Relaxed structures: Li6ZnO4

In Li6ZnO4, one Zn atom in 4 was replaced by Al, Cu or Ga. All runs used one cell of 44 atoms, in which the atoms and the lattice relaxed.

Al substituting for Zn in Li6ZnO4 (P42/nmc), 1 in 4, relaxed in PBE (VASP):
{"group": "I-42m", "cell": {"a": 9.314, "c": 9.401}, "sites": [["Al", "2b", 0, 0, 0.5], ["Li", "8f", 0, 0.2796, 0], ["Li", "8g", 0, 0.2929, 0.5], ["Li", "8i", 0.2436, 0.2436, 0.724], ["Li", "8i", 0.2496, 0.2496, 0.4733], ["Li", "16j", 0.0075, 0.2188, 0.2484], ["O", "8i", 0.118, 0.118, 0.6012], ["O", "8i", 0.1365, 0.1365, 0.107], ["O", "16j", 0.1325, 0.3649, 0.8569], ["Zn", "2a", 0, 0, 0], ["Zn", "4d", 0, 0.5, 0.25]]}

Cu substituting for Zn in Li6ZnO4 (P42/nmc), 1 in 4, spin-polarized, relaxed in PBE (VASP):
{"group": "I-42m", "cell": {"a": 9.307, "c": 9.311}, "sites": [["Cu", "2b", 0, 0, 0.5], ["Li", "8f", 0, 0.2822, 0], ["Li", "8g", 0, 0.2811, 0.5], ["Li", "8i", 0.2486, 0.2486, 0.976], ["Li", "8i", 0.2495, 0.2495, 0.2263], ["Li", "16j", 0.0004, 0.2172, 0.2521], ["O", "8i", 0.1312, 0.1312, 0.1098], ["O", "8i", 0.1342, 0.1342, 0.6022], ["O", "16j", 0.1315, 0.367, 0.8577], ["Zn", "2a", 0, 0, 0], ["Zn", "4d", 0, 0.5, 0.25]]}

Ga substituting for Zn in Li6ZnO4 (P42/nmc), 1 in 4, relaxed in PBE (VASP):
{"group": "I-42m", "cell": {"a": 9.341, "c": 9.408}, "sites": [["Ga", "2b", 0, 0, 0.5], ["Li", "8f", 0, 0.2798, 0], ["Li", "8g", 0, 0.2922, 0.5], ["Li", "8i", 0.2483, 0.2483, 0.7274], ["Li", "8i", 0.2497, 0.2497, 0.9756], ["Li", "16j", 0.0032, 0.2189, 0.2483], ["O", "8i", 0.1277, 0.1277, 0.6058], ["O", "8i", 0.1342, 0.1342, 0.1077], ["O", "16j", 0.1314, 0.3663, 0.858], ["Zn", "2a", 0, 0, 0], ["Zn", "4d", 0, 0.5, 0.25]]}
